Relaxed structures: SnGe3

Films of SnGe3 with (001) faces were cut to different thicknesses. Hydrogen caps every broken bond. Indices refer to the conventional cell of the ordered crystal (Cmcm). On the cubic axes of the simpler crystal in which Ge and Sn aren't told apart, (001) is of the type {110}. The in-plane lattice was held at the bulk's, and all atoms relaxed.

SnGe3 (Cmcm), relaxed in r2SCAN+SOC (our DFT code):
{"group": "Cmcm", "cell": {"a": 8.355, "b": 11.833, "c": 4.17}, "sites": [["Ge", "4c", 0, 0.1777, 0.25], ["Ge", "8g", 0.241, 0.0584, 0.25], ["Sn", "4c", 0, 0.3116, 0.75]]}

SnGe3 (Cmcm), relaxed in optB88-vdW (SIESTA):
{"group": "Cmcm", "cell": {"a": 8.539, "b": 12.102, "c": 4.268}, "sites": [["Ge", "4c", 0, 0.1785, 0.25], ["Ge", "8g", 0.2416, 0.0585, 0.25], ["Sn", "4c", 0, 0.3117, 0.75]]}

The (001) surface of SnGe3 (Cmcm), 4.2 Å film, hydrogen-capped, relaxed in r2SCAN (our DFT code):
16
Lattice="7.244 0.0033 0 -2.4275 6.8251 0 0 0 17.8709" pbc="T T F"
H -0.149 5.218 6.454
H 1.317 1.513 6.721
H 4.844 1.696 6.653
H 3.833 5.08 6.721
Ge 5.537 1.207 7.936
Sn 0.618 4.677 7.897
Ge 0.575 2.052 7.956
Ge 3.077 5.598 7.956
Ge 1.74 1.23 9.915
Ge 4.241 4.777 9.915
Ge -0.721 5.621 9.935
Sn 4.198 2.152 9.974
H 0.984 1.749 11.15
H 3.499 5.315 11.15
H -0.027 5.132 11.218
H 4.966 1.61 11.417

The (001) surface of SnGe3 (Cmcm), 4.2 Å film, hydrogen-capped, relaxed in PBEsol (our DFT code):
16
Lattice="7.234 -0.0002 0 -2.4274 6.8146 0 0 0 17.8709" pbc="T T F"
H -0.163 5.217 6.46
H 4.828 1.697 6.638
H 1.326 1.511 6.711
H 3.828 5.058 6.711
Ge 5.527 1.204 7.932
Sn 0.614 4.669 7.904
Ge 0.575 2.05 7.956
Ge 3.068 5.585 7.956
Ge 1.738 1.229 9.915
Ge 4.232 4.764 9.915
Ge -0.72 5.611 9.939
Sn 4.193 2.145 9.967
H 0.979 1.756 11.16
H -0.021 5.117 11.232
H 3.481 5.303 11.16
H 4.969 1.597 11.411

The (001) surface of SnGe3 (Cmcm), 4.2 Å film, hydrogen-capped, relaxed in r2SCAN+SOC (our DFT code):
16
Lattice="7.243 0.0025 0 -2.4279 6.824 0 0 0 17.8709" pbc="T T F"
H -0.147 5.215 6.451
H 1.315 1.511 6.721
H 4.84 1.697 6.657
H 3.833 5.081 6.721
Ge 5.535 1.207 7.939
Sn 0.618 4.675 7.894
Ge 0.575 2.051 7.956
Ge 3.076 5.597 7.956
Ge 1.74 1.229 9.915
Ge 4.241 4.775 9.915
Ge -0.72 5.62 9.932
Sn 4.197 2.151 9.977
H 0.982 1.745 11.149
H 3.5 5.316 11.149
H -0.025 5.129 11.214
H 4.962 1.611 11.42

The (001) surface of SnGe3 (Cmcm), 4.2 Å film, hydrogen-capped, relaxed in optB88-vdW (SIESTA):
16
Lattice="7.405 -0.0022 0 -2.4867 6.975 0 0 0 17.8709" pbc="T T F"
H -0.164 5.337 6.417
H 4.947 1.731 6.61
H 1.343 1.548 6.678
H 3.91 5.188 6.678
Ge 5.658 1.23 7.922
Ge 0.584 2.103 7.941
Sn 0.628 4.778 7.881
Ge 3.133 5.717 7.941
Ge 1.785 1.256 9.93
Ge 4.334 4.869 9.93
Ge -0.74 5.743 9.949
Sn 4.29 2.195 9.989
H 1.008 1.785 11.193
H 3.575 5.425 11.193
H -0.029 5.241 11.261
H 5.083 1.636 11.454

The (001) surface of SnGe3 (Cmcm), 6.3 Å film, hydrogen-capped, relaxed in r2SCAN (our DFT code):
20
Lattice="7.244 0.0033 0 -2.4275 6.8251 0 0 0 19.9548" pbc="T T F"
H -0.172 5.234 6.431
H 4.839 1.7 6.603
H 1.312 1.531 6.767
H 3.815 5.079 6.767
Ge 5.5 1.233 7.912
Sn 0.574 4.708 7.894
Ge 0.541 2.078 7.983
Ge 3.041 5.621 7.983
Ge 1.685 1.267 9.977
Sn 4.173 2.169 9.977
Ge 4.189 4.816 9.977
Ge -0.74 5.635 9.977
Ge 5.5 1.233 12.043
Ge 0.541 2.078 11.972
Ge 3.041 5.621 11.972
Sn 0.574 4.708 12.061
H 1.312 1.531 13.188
H 3.815 5.079 13.188
H 4.839 1.7 13.351
H -0.172 5.234 13.524

The (001) surface of SnGe3 (Cmcm), 6.3 Å film, hydrogen-capped, relaxed in PBEsol (our DFT code):
20
Lattice="7.234 -0.0002 0 -2.4274 6.8146 0 0 0 19.9548" pbc="T T F"
H -0.181 5.23 6.433
H 4.82 1.703 6.598
H 1.32 1.525 6.757
H 3.813 5.059 6.757
Ge 5.491 1.229 7.915
Sn 0.571 4.7 7.9
Ge 0.541 2.075 7.984
Ge 3.033 5.608 7.984
Ge 1.684 1.265 9.977
Sn 4.169 2.162 9.977
Ge 4.18 4.803 9.977
Ge -0.739 5.624 9.977
Ge 5.491 1.229 12.04
Ge 0.541 2.075 11.971
Ge 3.033 5.608 11.971
Sn 0.571 4.7 12.055
H 1.32 1.525 13.197
H 3.813 5.059 13.197
H 4.82 1.703 13.357
H -0.181 5.23 13.522

The (001) surface of SnGe3 (Cmcm), 6.3 Å film, hydrogen-capped, relaxed in r2SCAN+SOC (our DFT code):
20
Lattice="7.243 0.0025 0 -2.4279 6.824 0 0 0 19.9548" pbc="T T F"
H -0.172 5.233 6.433
H 4.837 1.7 6.605
H 1.312 1.53 6.767
H 3.814 5.077 6.767
Ge 5.499 1.232 7.913
Sn 0.573 4.707 7.894
Ge 0.541 2.077 7.983
Ge 3.04 5.62 7.983
Ge 1.685 1.266 9.977
Sn 4.173 2.168 9.977
Ge 4.188 4.814 9.977
Ge -0.74 5.634 9.977
Ge 5.499 1.232 12.042
Ge 0.541 2.077 11.972
Ge 3.04 5.62 11.972
Sn 0.573 4.707 12.06
H 1.312 1.53 13.188
H 3.814 5.077 13.188
H 4.837 1.7 13.35
H -0.172 5.233 13.522

The (001) surface of SnGe3 (Cmcm), 6.3 Å film, hydrogen-capped, relaxed in optB88-vdW (SIESTA):
20
Lattice="7.405 -0.0022 0 -2.4867 6.975 0 0 0 19.9548" pbc="T T F"
H -0.184 5.351 6.37
H 4.944 1.733 6.542
H 1.339 1.563 6.703
H 3.895 5.187 6.703
Ge 5.623 1.255 7.881
Ge 0.553 2.128 7.947
Sn 0.584 4.809 7.856
Ge 3.099 5.738 7.947
Ge 1.729 1.296 9.977
Sn 4.268 2.211 9.977
Ge 4.278 4.909 9.977
Ge -0.755 5.753 9.977
Ge 0.553 2.128 12.008
Ge 3.099 5.738 12.008
Ge 5.623 1.255 12.073
Sn 0.584 4.809 12.098
H 1.339 1.563 13.252
H 3.895 5.187 13.252
H 4.944 1.733 13.413
H -0.184 5.351 13.585

The (001) surface of SnGe3 (Cmcm), 8.3 Å film, hydrogen-capped, relaxed in r2SCAN (our DFT code):
24
Lattice="7.244 0.0033 0 -2.4275 6.8251 0 0 0 22.0388" pbc="T T F"
H -0.107 5.189 6.394
H 4.896 1.659 6.585
H 1.369 1.494 6.801
H 3.869 5.038 6.801
Ge 5.545 1.202 7.904
Sn 0.612 4.681 7.877
Ge 0.583 2.052 8.004
Ge 3.079 5.591 8.004
Ge 1.723 1.24 10.007
Sn 4.219 2.137 9.971
Ge 4.226 4.789 10.007
Ge -0.7 5.607 9.96
Ge 0.59 2.04 12.032
Ge 3.093 5.588 12.032
Ge 5.517 1.222 12.079
Sn 0.598 4.691 12.068
Ge 1.738 1.237 14.035
Ge 4.234 4.776 14.035
Ge -0.728 5.627 14.135
Sn 4.204 2.147 14.162
H 0.948 1.791 15.238
H 3.447 5.335 15.238
H -0.08 5.169 15.454
H 4.924 1.64 15.645

The (001) surface of SnGe3 (Cmcm), 8.3 Å film, hydrogen-capped, relaxed in PBEsol (our DFT code):
24
Lattice="7.234 -0.0002 0 -2.4274 6.8146 0 0 0 22.0388" pbc="T T F"
H -0.12 5.187 6.4
H 4.876 1.663 6.58
H 1.376 1.49 6.793
H 3.864 5.018 6.793
Ge 5.534 1.199 7.908
Sn 0.608 4.674 7.886
Ge 0.581 2.051 8.006
Ge 3.069 5.579 8.006
Ge 1.722 1.24 10.008
Sn 4.213 2.131 9.972
Ge 4.216 4.776 10.008
Ge -0.701 5.597 9.964
Ge 0.59 2.038 12.031
Ge 3.084 5.574 12.031
Ge 5.508 1.217 12.074
Sn 0.593 4.684 12.067
Ge 1.737 1.236 14.032
Ge 4.225 4.763 14.032
Ge -0.727 5.615 14.131
Sn 4.199 2.141 14.153
H 0.943 1.796 15.246
H 3.431 5.324 15.246
H -0.07 5.152 15.459
H 4.927 1.627 15.639

The (001) surface of SnGe3 (Cmcm), 8.3 Å film, hydrogen-capped, relaxed in r2SCAN+SOC (our DFT code):
24
Lattice="7.243 0.0025 0 -2.4279 6.824 0 0 0 22.0388" pbc="T T F"
H -0.108 5.188 6.396
H 4.894 1.659 6.587
H 1.369 1.493 6.802
H 3.868 5.036 6.802
Ge 5.544 1.201 7.905
Sn 0.612 4.68 7.877
Ge 0.582 2.052 8.004
Ge 3.078 5.59 8.004
Ge 1.723 1.24 10.007
Sn 4.218 2.136 9.971
Ge 4.225 4.787 10.007
Ge -0.7 5.606 9.96
Ge 0.59 2.039 12.032
Ge 3.092 5.586 12.032
Ge 5.516 1.221 12.079
Sn 0.597 4.69 12.068
Ge 1.737 1.237 14.034
Ge 4.233 4.775 14.034
Ge -0.728 5.625 14.133
Sn 4.203 2.147 14.161
H 0.947 1.79 15.237
H 3.446 5.334 15.237
H -0.079 5.167 15.452
H 4.923 1.639 15.642

The (001) surface of SnGe3 (Cmcm), 8.3 Å film, hydrogen-capped, relaxed in optB88-vdW (SIESTA):
24
Lattice="7.405 -0.0022 0 -2.4867 6.975 0 0 0 22.0388" pbc="T T F"
H -0.124 5.308 6.313
H 5 1.694 6.497
H 1.399 1.527 6.711
H 3.949 5.143 6.711
Ge 5.668 1.223 7.846
Sn 0.622 4.782 7.817
Ge 0.594 2.102 7.942
Ge 3.137 5.707 7.942
Sn 4.314 2.178 9.948
Ge -0.715 5.725 9.941
Ge 1.767 1.27 9.985
Ge 4.315 4.882 9.985
Ge 5.633 1.248 12.098
Ge 0.603 2.091 12.054
Sn 0.604 4.795 12.091
Ge 3.151 5.703 12.054
Ge 1.781 1.265 14.097
Ge 4.324 4.87 14.097
Sn 4.296 2.19 14.222
Ge -0.749 5.75 14.193
H 0.97 1.83 15.328
H 3.52 5.445 15.328
H -0.082 5.279 15.541
H 5.042 1.664 15.726
